Crystal record: W4As4IBr3 (Pm)

This crystal was derived from WAsI (Pm; itself made from WTe2 by substitution) by replacing 75% of the I by Br in an ordered pattern.

Structure relaxed by r2SCAN+D3(BJ) in the program VASP. Also run on that structure: LDA (GPAW). Relaxed separately: rev-vdW-DF2 (VASP).

Computing times, on virtual CPUs of a shared Intel Xeon server
Method | k-points | One run
r2SCAN+D3(BJ) (VASP) | 5×9×3 | not given
r2SCAN+D3(BJ) (GPAW) | 5×9×3 | 3.3 min on 8 CPUs
rev-vdW-DF2 (VASP) | 5×9×3 | not given
LDA (GPAW) | 5×9×3 | 2.3 min on 4 CPUs
r2SCAN (VASP) | 5×9×3 | not given
One run is the wall time to compute the 12-atom cell from scratch, at fixed geometry with those k-points, plus any analysis of its bands, orbitals and charges, which differs between methods.

The formation energy's elemental references include the Br2 molecule and the I2 molecule. The density of states is a broadened average over interpolated bands, and can be 20% or more from the value at the Fermi level itself.

The crystal is monoclinic (Pm). Its primitive cell in POSCAR format:
W4As4IBr3
1.0
6.202 0 -0.1654
0 3.3222 0
-0.6367 0 12.8061
As I Br W
4 1 3 4
Direct
0.8436 0.5 0.9168
0.3389 0 0.8403
0.7363 0 0.0838
0.2976 0.5 0.6247
0.117 0 0.3967
0.6202 0.5 0.3737
0.8012 0 0.6757
0.2454 0.5 0.1467
0.9022 0.5 0.5317
0.1177 0 0.9986
0.4662 0.5 0.9793
0.5137 0 0.5228

Formation energy (eV/atom): r2SCAN+D3(BJ) gives 0.028, rev-vdW-DF2 gives 0.024
Volume per atom (Å³): r2SCAN+D3(BJ) gives 21.96, rev-vdW-DF2 gives 21.90
Density of states within 0.4 eV of E_F (states/eV per atom): r2SCAN+D3(BJ) gives 0.40, rev-vdW-DF2 gives 0.47, LDA gives 0.46

It has no band gap in r2SCAN+D3(BJ), and the states at the Fermi level are mainly W d.

In r2SCAN+D3(BJ) it is unstable against its elements.